Relaxed structures: AgCl

In AgCl, one Ag atom in 16 was replaced by Cu, Zn or Pb. All runs used one cell of 32 atoms, in which the atoms and the lattice relaxed.

Cu substituting for Ag in AgCl (Fm-3m), 1 in 16, relaxed in LDA (Quantum ESPRESSO):
{"group": "Fmm2", "cell": {"a": 10.641, "b": 15.143, "c": 15.141}, "sites": [["Ag", "4a", 0, 0, 0.2467], ["Ag", "4a", 0, 0, 0.5006], ["Ag", "4a", 0, 0, 0.752], ["Ag", "8c", 0, 0.2473, 0.0014], ["Ag", "8c", 0, 0.2488, 0.7517], ["Ag", "16e", 0.2478, 0.1244, 0.3766], ["Ag", "16e", 0.2499, 0.1242, 0.6251], ["Cl", "8b", 0.25, 0.25, 0.0009], ["Cl", "8b", 0.25, 0.25, 0.2514], ["Cl", "8c", 0, 0.1206, 0.6214], ["Cl", "8c", 0, 0.1206, 0.3802], ["Cl", "8c", 0, 0.1266, 0.8743], ["Cl", "8c", 0, 0.1298, 0.1307], ["Cl", "8d", 0.2082, 0, 0.0011], ["Cl", "8d", 0.2493, 0, 0.7512], ["Cu", "4a", 0, 0, 0.9869]]}

Zn substituting for Ag in AgCl (Fm-3m), 1 in 16, relaxed in LDA (Quantum ESPRESSO):
{"group": "Im-3", "cell": {"a": 10.717}, "sites": [["Ag", "6b", 0, 0, 0.5], ["Ag", "24g", 0, 0.2516, 0.25], ["Cl", "8c", 0.25, 0.25, 0.25], ["Cl", "12d", 0, 0, 0.2314], ["Cl", "12e", 0, 0.2426, 0.5], ["Zn", "2a", 0, 0, 0]]}

Pb substituting for Ag in AgCl (Fm-3m), 1 in 16, relaxed in LDA (Quantum ESPRESSO):
{"group": "Im-3m", "cell": {"a": 10.827}, "sites": [["Ag", "6b", 0, 0, 0.5], ["Ag", "24h", 0, 0.2531, 0.2531], ["Cl", "8c", 0.25, 0.25, 0.25], ["Cl", "12d", 0, 0.25, 0.5], ["Cl", "12e", 0, 0, 0.2607], ["Pb", "2a", 0, 0, 0]]}
